Relaxed structures: RuO2

In RuO2, every Ru atom was replaced by Si, Ti or W. Each began in the structure of RuO2, and the atoms and the lattice relaxed within its symmetry.

WO2 (P42/mnm), relaxed in PBEsol (our DFT code):
{"group": "P4_2/mnm", "cell": {"a": 4.953, "c": 2.675}, "sites": [["O", "4f", 0.2197, 0.7803, 0.5], ["W", "2a", 0, 0, 0]]}

WO2 (P42/mnm), held on the lattice of RuO2, relaxed in PBEsol (our DFT code):
{"group": "P4_2/mnm", "cell": {"a": 4.466, "c": 3.092}, "sites": [["O", "4f", 0.199, 0.801, 0.5], ["W", "2a", 0, 0, 0]]}

WO2 (P42/mnm), held on the lattice of RuO2, relaxed in AM05 (VASP):
{"group": "P4_2/mnm", "cell": {"a": 4.468, "c": 3.086}, "sites": [["O", "4f", 0.1989, 0.8011, 0.5], ["W", "2a", 0, 0, 0]]}

WO2 (P42/mnm), held on the lattice of RuO2, relaxed in r2SCAN (our DFT code):
{"group": "P4_2/mnm", "cell": {"a": 4.479, "c": 3.107}, "sites": [["O", "4f", 0.1992, 0.8008, 0.5], ["W", "2a", 0, 0, 0]]}

WO2 (P42/mnm), held on the lattice of RuO2, relaxed in WC (SIESTA):
{"group": "P4_2/mnm", "cell": {"a": 4.47, "c": 3.109}, "sites": [["O", "4f", 0.1984, 0.8016, 0.5], ["W", "2a", 0, 0, 0]]}
